Relaxed structures: Fe3Cu4

Biaxial strain was applied to Fe3Cu4 in the (10-10) plane. Positive strain is tensile. Indices refer to the conventional cell of the ordered crystal (R3). On the cubic axes of the simpler crystal in which Fe and Cu aren't told apart, (10-10) is of the type {541}. The atoms and the rest of the lattice relaxed, so that the only stress is the imposed one.

Fe3Cu4 (R3), spin-polarized, relaxed in PBEsol:
{"group": "R3", "cell": {"a": 6.636, "c": 6.169}, "sites": [["Cu", "3a", 0, 0, 0.7179], ["Cu", "9b", 0.1427, 0.4271, 0.7136], ["Fe", "9b", 0.047, 0.8142, 0.3804]]}

Fe3Cu4 (R3), +1.5% biaxial strain in the (10-10) plane, spin-polarized, relaxed in PBEsol:
7
Lattice="-0.0089 -2.1084 3.8013 -3.3633 -2.0765 -1.8754 3.3723 -2.0765 -1.8911" pbc="T T T"
Cu 0.481 -4.455 -2.406
Fe -0.461 -2.373 -1.304
Cu 0 -4.494 0.023
Fe 1.408 -2.386 0.28
Cu -2.397 -4.475 0.844
Fe -0.945 -2.385 1.064
Cu 1.915 -4.478 1.638

Fe3Cu4 (R3), +3% biaxial strain in the (10-10) plane, spin-polarized, relaxed in PBEsol:
7
Lattice="-0.0255 -2.1701 3.7805 -3.4048 -2.0919 -1.8243 3.4303 -2.0919 -1.8697" pbc="T T T"
Cu 0.496 -4.502 -2.349
Fe -0.458 -2.397 -1.264
Cu 0 -4.559 0.059
Fe 1.426 -2.426 0.293
Cu -2.435 -4.551 0.886
Fe -0.965 -2.424 1.071
Cu 1.936 -4.558 1.65

Fe3Cu4 (R3), +4.5% biaxial strain in the (10-10) plane, spin-polarized, relaxed in PBEsol:
7
Lattice="-0.0499 -2.2455 3.769 -3.4424 -2.1005 -1.7581 3.4923 -2.1005 -1.8483" pbc="T T T"
Cu 0.517 -4.539 -2.277
Fe -0.453 -2.417 -1.215
Cu 0 -4.623 0.112
Fe 1.444 -2.467 0.311
Cu -2.474 -4.63 0.95
Fe -0.987 -2.466 1.092
Cu 1.954 -4.644 1.676

Fe3Cu4 (R3), +4.5% biaxial strain in the (10-10) plane, other dimensions held, spin-polarized, relaxed in PBEsol:
7
Lattice="0 -2.1488 3.8313 -3.4673 -2.1488 -1.9157 3.4673 -2.1488 -1.9157" pbc="T T T"
Cu 0.489 -4.603 -2.457
Fe -0.468 -2.444 -1.328
Cu -0.002 -4.624 -0.003
Fe 1.435 -2.457 0.277
Cu -2.464 -4.605 0.826
Fe -0.967 -2.45 1.05
Cu 1.977 -4.603 1.635
